Relaxed structures: AuAgCuIn3

One point defect at a time was put into AuAgCuIn3: Cu vacancy; Au-on-Ag antisite. The perfect cell has 36 atoms. Its lattice was held, and the atoms relaxed.

AuAgCuIn3 (C2/m), relaxed in r2SCAN+rVV10:
{"group": "C2/m", "cell": {"a": 9.189, "b": 5.564, "c": 9.262, "beta": 97.99}, "sites": [["Ag", "4h", 0, 0.2511, 0.5], ["Au", "4i", 0.0721, 0.5, 0.7781], ["Cu", "4g", 0, 0.236, 0], ["In", "4i", 0.1143, 0, 0.2527], ["In", "4i", 0.2364, 0.5, 0.3877], ["In", "4i", 0.2432, 0, 0.9282]]}

A neutral Cu vacancy in AuAgCuIn3 (C2/m), 36-atom cell, relaxed in r2SCAN:
35
Lattice="-9.2238 0 0.6374 0.6549 0 -9.2995 -4.6119 -8.4102 0.3187" pbc="T T T"
In -6.359 -8.375 -8.213
In -6.229 -2.804 -8.163
In -10.773 -5.607 -7.849
Au -4.827 -5.642 -6.87
In -3.086 -2.861 -6.707
Au -9.286 -8.35 -6.629
In -7.823 -5.66 -6.509
Au -9.418 -2.675 -6.541
In -12.261 -8.402 -6.086
In -2.023 -0.016 -5.554
In -6.661 -2.845 -5.228
In -11.262 -5.621 -4.871
Ag -4.284 -7.007 -4.331
Ag -4.284 -4.217 -4.331
Ag -4.284 -1.404 -4.331
Ag -8.896 -7.03 -4.012
Ag -8.896 -4.204 -4.012
Ag -8.896 -1.406 -4.012
In -1.908 -2.845 -3.434
In -6.531 -5.621 -3.153
In -6.546 -0.016 -3.108
In -5.483 -2.861 -1.955
In -5.532 -8.402 -1.938
Au -3.742 -5.642 -1.792
In -9.969 -5.66 -1.516
Au -8.375 -2.675 -1.483
Au -8.506 -8.35 -1.396
In -2.34 -2.804 -0.5
In -7.019 -5.607 -0.175
In -11.434 -8.375 0.189
Cu -4.612 -7.063 0.319
Cu -4.612 -4.218 0.319
Cu -4.612 -1.585 0.319
Cu -9.224 -4.113 0.637
Cu -9.224 -1.271 0.637

A neutral Cu vacancy in AuAgCuIn3 (C2/m), 36-atom cell, relaxed in PBEsol:
35
Lattice="-9.1581 0 0.5864 0.6005 0 -9.2745 -4.579 -8.2458 0.2932" pbc="T T T"
In -6.355 -8.208 -8.201
In -6.222 -2.75 -8.143
In -10.734 -5.499 -7.846
Au -4.863 -5.524 -6.856
In -3.151 -2.803 -6.722
Au -9.323 -8.194 -6.638
Au -9.422 -2.648 -6.557
In -7.825 -5.543 -6.538
In -12.288 -8.234 -6.149
In -2.031 -0.017 -5.543
In -6.629 -2.782 -5.231
In -11.192 -5.513 -4.893
Ag -4.279 -6.871 -4.344
Ag -4.279 -4.135 -4.344
Ag -4.279 -1.375 -4.344
Ag -8.858 -6.897 -4.051
Ag -8.858 -4.123 -4.051
Ag -8.858 -1.383 -4.051
In -1.929 -2.782 -3.457
In -6.523 -5.513 -3.209
In -6.526 -0.017 -3.145
In -5.427 -8.234 -1.952
In -5.407 -2.803 -1.966
Au -3.694 -5.524 -1.832
In -9.891 -5.543 -1.563
Au -8.393 -8.194 -1.463
Au -8.294 -2.648 -1.545
In -2.335 -2.75 -0.545
In -6.981 -5.499 -0.256
In -11.361 -8.208 0.099
Cu -4.579 -6.89 0.293
Cu -4.579 -4.168 0.293
Cu -4.579 -1.523 0.293
Cu -9.158 -4.005 0.586
Cu -9.158 -1.279 0.586

A neutral Cu vacancy in AuAgCuIn3 (C2/m), 36-atom cell, relaxed in r2SCAN+rVV10:
35
Lattice="-9.1671 0 0.6336 0.6512 0 -9.239 -4.5836 -8.3467 0.3168" pbc="T T T"
In -6.308 -8.319 -8.139
In -6.184 -2.788 -8.097
In -10.695 -5.574 -7.785
Au -4.824 -5.605 -6.819
In -3.086 -2.837 -6.661
Au -9.238 -8.272 -6.593
In -7.779 -5.611 -6.459
Au -9.381 -2.664 -6.493
In -12.188 -8.339 -6.044
In -2.01 -0.013 -5.51
In -6.62 -2.819 -5.189
In -11.194 -5.572 -4.838
Ag -4.258 -6.953 -4.303
Ag -4.258 -4.181 -4.303
Ag -4.258 -1.388 -4.303
Ag -8.842 -6.973 -3.986
Ag -8.842 -4.171 -3.986
Ag -8.842 -1.393 -3.986
In -1.896 -2.819 -3.416
In -6.489 -5.572 -3.134
In -6.506 -0.013 -3.096
In -5.495 -8.339 -1.927
In -5.43 -2.837 -1.944
Au -3.691 -5.605 -1.786
In -9.904 -5.611 -1.513
Au -8.302 -2.664 -1.479
Au -8.445 -8.272 -1.378
In -2.332 -2.788 -0.508
In -6.988 -5.574 -0.186
In -11.375 -8.319 0.167
Cu -4.584 -7.005 0.317
Cu -4.584 -4.202 0.317
Cu -4.584 -1.569 0.317
Cu -9.167 -4.081 0.634
Cu -9.167 -1.273 0.634

A neutral Au-on-Ag antisite in AuAgCuIn3 (C2/m), 36-atom cell, relaxed in r2SCAN:
36
Lattice="-9.2238 0 0.6374 0.6549 0 -9.2995 -4.6119 -8.4102 0.3187" pbc="T T T"
In -1.638 -0.013 -8.458
In -6.255 -2.808 -8.176
In -10.866 -5.62 -7.858
Au -4.733 -5.607 -6.883
In -3.094 -2.796 -6.698
Au -9.394 -8.392 -6.575
Au -9.394 -2.809 -6.557
In -7.652 -5.611 -6.387
In -12.299 -8.402 -6.076
In -2.048 -0.006 -5.498
In -6.634 -2.786 -5.23
In -11.248 -5.588 -4.898
Ag -4.284 -7.01 -4.331
Ag -4.284 -4.239 -4.331
Au -4.284 -1.407 -4.331
Ag -8.896 -6.996 -4.012
Ag -8.896 -4.183 -4.012
Ag -8.896 -1.407 -4.012
In -1.935 -2.786 -3.432
In -6.521 -0.006 -3.164
In -6.544 -5.588 -3.126
In -5.475 -2.796 -1.965
In -5.494 -8.402 -1.948
Au -3.836 -5.607 -1.779
In -10.14 -5.611 -1.638
Au -8.399 -2.809 -1.468
Au -8.398 -8.392 -1.45
In -2.314 -2.808 -0.486
In -6.927 -5.62 -0.167
In -6.931 -0.013 -0.204
Cu -4.612 -7.108 0.319
Cu -4.612 -4.11 0.319
Cu -4.612 -1.481 0.319
Cu -9.224 -6.932 0.637
Cu -9.224 -4.3 0.637
Cu -9.224 -1.331 0.637

A neutral Au-on-Ag antisite in AuAgCuIn3 (C2/m), 36-atom cell, relaxed in PBEsol:
36
Lattice="-9.1581 0 0.5864 0.6005 0 -9.2745 -4.579 -8.2458 0.2932" pbc="T T T"
In -1.654 -0.008 -8.419
In -6.237 -2.75 -8.146
In -10.815 -5.504 -7.858
Au -4.79 -5.495 -6.865
In -3.149 -2.743 -6.719
Au -9.403 -8.229 -6.58
Au -9.405 -2.753 -6.568
In -7.699 -5.5 -6.43
In -12.297 -8.244 -6.142
In -2.043 -0.004 -5.491
In -6.609 -2.742 -5.23
In -11.19 -5.487 -4.93
Ag -4.279 -6.871 -4.344
Ag -4.279 -4.151 -4.344
Au -4.279 -1.376 -4.344
Ag -8.858 -6.865 -4.051
Ag -8.858 -4.108 -4.051
Ag -8.858 -1.383 -4.051
In -1.949 -2.742 -3.458
In -6.525 -5.487 -3.172
In -6.515 -0.004 -3.197
In -5.419 -8.244 -1.96
In -5.409 -2.743 -1.969
Au -3.767 -5.495 -1.823
In -10.016 -5.5 -1.672
Au -8.313 -8.229 -1.522
Au -8.311 -2.753 -1.534
In -2.321 -2.75 -0.542
In -6.904 -0.008 -0.269
In -6.901 -5.504 -0.244
Cu -4.579 -6.918 0.293
Cu -4.579 -4.077 0.293
Cu -4.579 -1.407 0.293
Cu -9.158 -6.839 0.586
Cu -9.158 -4.166 0.586
Cu -9.158 -1.347 0.586

A neutral Au-on-Ag antisite in AuAgCuIn3 (C2/m), 36-atom cell, relaxed in r2SCAN+rVV10:
36
Lattice="-9.1671 0 0.6336 0.6512 0 -9.239 -4.5836 -8.3467 0.3168" pbc="T T T"
In -1.621 -0.012 -8.391
In -6.209 -2.786 -8.108
In -10.792 -5.577 -7.79
Au -4.723 -5.564 -6.833
In -3.085 -2.775 -6.654
Au -9.354 -8.329 -6.525
Au -9.354 -2.789 -6.509
In -7.618 -5.568 -6.344
In -12.234 -8.341 -6.034
In -2.033 -0.004 -5.46
In -6.595 -2.769 -5.191
In -11.18 -5.547 -4.862
Ag -4.258 -6.957 -4.303
Ag -4.258 -4.205 -4.303
Au -4.258 -1.396 -4.303
Ag -8.842 -6.943 -3.986
Ag -8.842 -4.153 -3.986
Ag -8.842 -1.397 -3.986
In -1.921 -2.769 -3.415
In -6.503 -5.547 -3.11
In -6.483 -0.004 -3.145
In -5.431 -2.775 -1.952
In -5.449 -8.341 -1.938
Au -3.792 -5.564 -1.772
In -10.065 -5.568 -1.628
Au -8.329 -2.789 -1.463
Au -8.329 -8.329 -1.447
In -2.307 -2.786 -0.497
In -6.891 -5.577 -0.181
In -6.895 -0.012 -0.215
Cu -4.584 -7.046 0.317
Cu -4.584 -4.087 0.317
Cu -4.584 -1.46 0.317
Cu -9.167 -6.888 0.634
Cu -9.167 -4.259 0.634
Cu -9.167 -1.33 0.634
